Relaxed structures: MgHgZnS3

Biaxial strain was applied to MgHgZnS3 in the (0001) plane. Positive strain is tensile. Indices refer to the conventional cell of the ordered crystal (P3m1). The atoms and the rest of the lattice relaxed, so that the only stress is the imposed one.

MgHgZnS3 (P3m1), -0.8% biaxial strain in the (0001) plane, relaxed in PBEsol (VASP):
{"group": "P3m1", "cell": {"a": 3.939, "c": 9.88}, "sites": [["Hg", "1a", 0, 0, 0.9872], ["Mg", "1b", "1/3", "2/3", 0.3425], ["S", "1a", 0, 0, 0.7335], ["S", "1b", "1/3", "2/3", 0.0963], ["S", "1c", "2/3", "1/3", 0.4279], ["Zn", "1c", "2/3", "1/3", 0.6625]]}

MgHgZnS3 (P3m1), -1.6% biaxial strain in the (0001) plane, relaxed in PBEsol (VASP):
{"group": "P3m1", "cell": {"a": 3.907, "c": 9.945}, "sites": [["Hg", "1a", 0, 0, 0.9855], ["Mg", "1b", "1/3", "2/3", 0.3417], ["S", "1a", 0, 0, 0.7342], ["S", "1b", "1/3", "2/3", 0.0974], ["S", "1c", "2/3", "1/3", 0.4292], ["Zn", "1c", "2/3", "1/3", 0.6619]]}

MgHgZnS3 (P3m1), -2.4% biaxial strain in the (0001) plane, relaxed in PBEsol (VASP):
{"group": "P3m1", "cell": {"a": 3.875, "c": 10.01}, "sites": [["Hg", "1a", 0, 0, 0.9839], ["Mg", "1b", "1/3", "2/3", 0.3409], ["S", "1a", 0, 0, 0.735], ["S", "1b", "1/3", "2/3", 0.0984], ["S", "1c", "2/3", "1/3", 0.4305], ["Zn", "1c", "2/3", "1/3", 0.6613]]}

MgHgZnS3 (P3m1), -2.4% biaxial strain in the (0001) plane, other dimensions held, relaxed in PBEsol (VASP):
{"group": "P3m1", "cell": {"a": 3.875, "c": 9.815}, "sites": [["Hg", "1a", 0, 0, 0.9853], ["Mg", "1b", "1/3", "2/3", 0.3421], ["S", "1a", 0, 0, 0.7334], ["S", "1b", "1/3", "2/3", 0.0979], ["S", "1c", "2/3", "1/3", 0.4288], ["Zn", "1c", "2/3", "1/3", 0.6624]]}
